Cubic CsAlSe2 from first principles

This crystal was modelled from RbAlO2 (Fd-3m) by replacing Rb by Cs, then replacing O by Se.

We optimised the atoms and lattice with plane-wave PBEsol in VASP, keeping the symmetry. We then ran the hybrid HSE06@PBE (GPAW) on the result. For comparison we relaxed it with the machine-learned potential MACE-MPA-0.

Computing times, on virtual CPUs of a shared server
Method | k-points | One run
PBEsol (VASP) | 6×6×6 | not given
HSE06@PBE (GPAW) | 3×3×3 | 1.8 min on 4 CPUs
MACE-MPA-0 | n/a | under 1 s on 1 CPU
One run is the wall time to compute the 8-atom cell from scratch, at fixed geometry with those k-points, plus any analysis of its bands, orbitals and charges, which differs between methods.

A machine-learned potential finds that this structure, once disturbed, distorts and gains at least 220 meV per atom.

Band gap (eV): PBEsol gives 0.56, HSE06@PBE gives 1.48
Formation energy (eV/atom): PBEsol gives −0.820, MACE-MPA-0 gives −0.844
Volume per atom (Å³): PBEsol gives 38.15, MACE-MPA-0 gives 39.78
Bulk modulus (GPa): PBEsol gives 31, MACE-MPA-0 gives 28
Harmonic-mean electron mass (m_e): PBEsol gives 0.177
Shear modulus (GPa): PBEsol gives 6, MACE-MPA-0 gives 4
Debye temperature from elasticity (K): PBEsol gives 136, MACE-MPA-0 gives 107
Highest TO phonon at Γ (cm⁻¹): PBEsol gives 374, MACE-MPA-0 gives 334

In PBEsol the gap is nearly direct; the valence edge is mainly Se p; the conduction edge is mainly Al s and Se s.

At 0 K, PBEsol finds it unstable, with imaginary vibration at the zone centre (down to 95i cm⁻¹).

The crystal is cubic (Fd-3m). Its primitive cell in POSCAR format:
CsAlSe2
1.0
0 5.344 5.344
5.344 0 5.344
5.344 5.344 0
Se Al Cs
4 2 2
Direct
0.125 0.125 0.625
0.125 0.625 0.125
0.125 0.125 0.125
0.625 0.125 0.125
0 0 0
0.25 0.25 0.25
0.75 0.75 0.75
0.5 0.5 0.5